Relaxed structures: GaAl4BP6

In GaAl4BP6, one Al atom in 8 (site 2 of 4) was replaced by Cd or Pb. All runs used one cell of 24 atoms, in which the atoms and the lattice relaxed.

GaAl4BP6 (P1), relaxed in r2SCAN (VASP):
24
Lattice="-0.0055 -3.7363 6.1873 0.0057 -3.7368 -6.1876 9.7998 1.8681 -0.0088" pbc="T T T"
P 2.186 -3.737 -5.127
B 2.226 -3.737 -3.093
Al 8.804 -3.737 -3.102
Ga 5.318 -1.867 -3.137
P 1.322 -5.604 -2.391
P 4.088 -3.736 -2.383
P 1.322 -1.867 -2.391
P 7.581 -1.869 -2.37
Al 1.185 -5.605 0.034
Al 7.638 -5.606 -0.036
Al 4.266 -3.737 -0.007
Al 1.185 -1.868 0.034
Al 7.638 -1.869 -0.036
Al 4.265 0 -0.007
P 5.438 -5.605 0.712
P 8.767 -3.738 0.737
P 5.438 -1.869 0.712
P 8.767 -0.001 0.737
P 2.18 -3.737 1.06
B 2.22 -3.736 3.094
Al 8.799 -3.737 3.085
Ga 5.312 -1.867 3.05
P 4.083 -3.735 3.804
P 7.575 -1.869 3.817

GaAl4BP6 (P1), relaxed in PBEsol (VASP):
24
Lattice="-0.0033 -3.7237 6.1773 0.0032 -3.7241 -6.1775 9.7934 1.8621 -0.0051" pbc="T T T"
P 2.181 -3.724 -5.102
B 2.216 -3.723 -3.084
Al 8.803 -3.724 -3.089
Ga 5.302 -1.862 -3.128
P 1.336 -5.584 -2.397
P 4.071 -3.724 -2.379
P 1.336 -1.86 -2.397
P 7.561 -1.862 -2.37
Al 1.196 -5.585 0.026
Al 7.636 -5.587 -0.035
Al 4.257 -3.724 -0.005
Al 1.196 -1.861 0.026
Al 7.636 -1.863 -0.034
Al 4.257 0 -0.005
P 5.438 -5.586 0.717
P 8.773 -3.725 0.737
P 5.438 -1.862 0.717
P 8.773 -0.001 0.737
P 2.178 -3.723 1.075
Ga 5.299 -1.862 3.05
B 2.212 -3.723 3.094
Al 8.799 -3.724 3.088
P 4.068 -3.724 3.798
P 7.558 -1.862 3.808

Cd substituting for Al (site 2 of 4) in GaAl4BP6 (P1), 1 in 8, relaxed in r2SCAN (VASP):
24
Lattice="-0.0035 -3.701 6.2256 0.0083 -3.6969 -6.2232 9.9715 1.8429 -0.0102" pbc="T T T"
P 2.245 -3.71 -5.138
Ga 5.406 -1.832 -3.167
B 2.308 -3.712 -3.1
Cd 9.052 -3.703 -3.109
P 1.489 -5.546 -2.353
P 4.169 -3.684 -2.388
P 1.355 -1.851 -2.417
P 7.595 -1.761 -2.353
Al 1.233 -5.552 0.048
Al 7.743 -5.568 -0.045
Al 4.325 -3.7 0
Al 1.205 -1.851 0.015
Al 7.741 -1.848 -0.038
Al 4.325 -0.007 -0.001
P 8.949 -0.005 0.616
P 5.533 -5.549 0.725
P 8.941 -3.708 0.711
P 5.532 -1.854 0.735
P 2.234 -3.688 1.085
B 2.284 -3.684 3.125
Al 8.971 -3.706 3.072
Ga 5.376 -1.869 3.069
P 4.129 -3.719 3.839
P 7.581 -1.951 3.866

Cd substituting for Al (site 2 of 4) in GaAl4BP6 (P1), 1 in 8, relaxed in PBEsol (VASP):
24
Lattice="-0.0023 -3.6782 6.2131 0.0082 -3.6748 -6.211 9.9648 1.8303 -0.009" pbc="T T T"
P 2.243 -3.686 -5.112
Ga 5.396 -1.822 -3.16
B 2.298 -3.685 -3.09
Cd 9.05 -3.681 -3.099
P 1.488 -5.511 -2.362
P 4.153 -3.662 -2.385
P 1.371 -1.839 -2.423
P 7.586 -1.763 -2.355
Al 1.238 -5.518 0.037
Al 7.743 -5.535 -0.047
Al 4.312 -3.679 -0.002
Al 1.216 -1.84 0.005
Al 7.739 -1.839 -0.039
Al 4.312 -0.007 -0.003
P 8.958 -0.006 0.626
P 5.537 -5.516 0.728
P 8.947 -3.686 0.713
P 5.533 -1.843 0.739
P 2.233 -3.668 1.1
B 2.274 -3.665 3.123
Al 8.974 -3.685 3.075
Ga 5.366 -1.859 3.066
P 4.114 -3.697 3.83
P 7.573 -1.93 3.85

Pb substituting for Al (site 2 of 4) in GaAl4BP6 (P1), 1 in 8, relaxed in r2SCAN (VASP):
24
Lattice="-0.0155 -3.7693 6.203 -0.02 -3.7637 -6.1996 10.0103 1.9303 0.0029" pbc="T T T"
P 2.226 -3.777 -5.123
Ga 5.375 -1.85 -3.156
B 2.316 -3.762 -3.091
Pb 9.024 -3.744 -2.983
P 4.172 -3.734 -2.382
P 1.328 -1.865 -2.415
P 1.645 -5.612 -2.284
P 7.578 -1.655 -2.338
Al 7.722 -5.616 -0.025
Al 4.327 -3.747 0.002
Al 1.208 -1.868 0.013
Al 7.747 -1.833 -0.018
Al 4.349 0.018 -0.006
Al 1.242 -5.633 0.102
P 8.959 0.044 0.59
P 5.503 -5.632 0.711
P 8.945 -3.73 0.677
P 5.523 -1.869 0.719
P 2.22 -3.727 1.08
B 2.287 -3.732 3.114
Al 8.967 -3.729 3.059
Ga 5.332 -1.898 3.055
P 4.122 -3.776 3.819
P 7.545 -2.037 3.86

Pb substituting for Al (site 2 of 4) in GaAl4BP6 (P1), 1 in 8, relaxed in PBEsol (VASP):
24
Lattice="-0.0183 -3.754 6.1832 -0.0256 -3.746 -6.1784 10.0047 1.9331 0.0047" pbc="T T T"
P 2.219 -3.757 -5.094
B 2.297 -3.73 -3.08
Ga 5.361 -1.842 -3.142
Pb 9.015 -3.713 -2.944
P 4.147 -3.716 -2.376
P 1.343 -1.853 -2.421
P 1.651 -5.583 -2.287
P 7.561 -1.623 -2.331
Al 7.715 -5.582 -0.022
Al 4.312 -3.732 0.004
Al 1.216 -1.857 0.007
Al 7.742 -1.811 -0.009
Al 4.34 0.022 -0.006
Al 1.244 -5.606 0.093
P 8.967 0.055 0.607
P 5.499 -5.607 0.712
P 8.947 -3.704 0.666
P 5.518 -1.86 0.717
P 2.213 -3.71 1.09
Al 8.974 -3.699 3.048
Ga 5.31 -1.891 3.045
B 2.268 -3.724 3.105
P 4.099 -3.759 3.805
P 7.527 -2.019 3.84
